Crystal record: Pb2TiO3F2 (P4/nmm)

Pb2TiO3F2 was derived from Sr2TiO3F2 (P4/nmm) by replacing Sr by Pb.

Structure relaxed by HSE06 in the program VASP. Relaxed separately: r2SCAN (VASP) and the machine-learned potential SevenNet-l3i5.

Computing times, on virtual CPUs of a shared Intel Xeon server
Method | k-points | One run
HSE06 (VASP) | 4×4×1 | 11 min on 16 CPUs
r2SCAN (VASP) | 7×7×2 | 4.7 min on 4 CPUs
PBEsol0 (VASP) | 4×4×1 | 11 min on 16 CPUs
SevenNet-l3i5 | n/a | 1 s on 1 CPU
One run is the wall time to compute the 16-atom cell from scratch, at fixed geometry with those k-points, plus any analysis of its bands, orbitals and charges, which differs between methods. Semilocal runs correct the energies, forces and stresses of HSE06 (VASP) for a coarse k-mesh, and a single run's time leaves them out.

Spin-orbit coupling is left out of the properties listed below, though the crystal holds Pb. The HSE06 k-mesh is coarse, which can put its gap about 0.05 eV off.

The crystal is tetragonal (P4/nmm). Its primitive cell in extended XYZ format, in Å:
16
Lattice="-3.8309 0 0 0 -3.8309 0 0 0 15.7755" pbc="T T T"
O -1.915 0 13.386
O 0 -1.915 2.39
O 0 0 4.552
O -1.915 -1.915 11.224
O -1.915 -1.915 4.552
O 0 0 11.224
F 0 0 0
F -1.915 -1.915 0
F -1.915 0 9.217
F 0 -1.915 6.558
Ti -1.915 0 11.639
Ti 0 -1.915 4.136
Pb -1.915 0 1.578
Pb 0 -1.915 14.197
Pb -1.915 0 6.123
Pb 0 -1.915 9.653

At 0 K, SevenNet-l3i5 finds it unstable, with imaginary vibration at the zone centre (down to 43i cm⁻¹).

Property | HSE06 | r2SCAN | SevenNet-l3i5
Band gap (eV) | 3.87 | 2.81 | n/a
Formation energy (eV/atom) | −2.408 | −2.578 | −2.343
Volume per atom (Å³) | 14.47 | 14.34 | 14.90
Harmonic-mean electron mass (m_e) | 0.866 | 0.921 | n/a
Harmonic-mean hole mass (m_e) | 1.02 | n/a | n/a

In HSE06 the gap is indirect; the conduction edge is mainly Ti d. LMBJ in the program VASP has no result, as it failed a test of convergence. mBJ in the program VASP has no result, as it failed a test of convergence.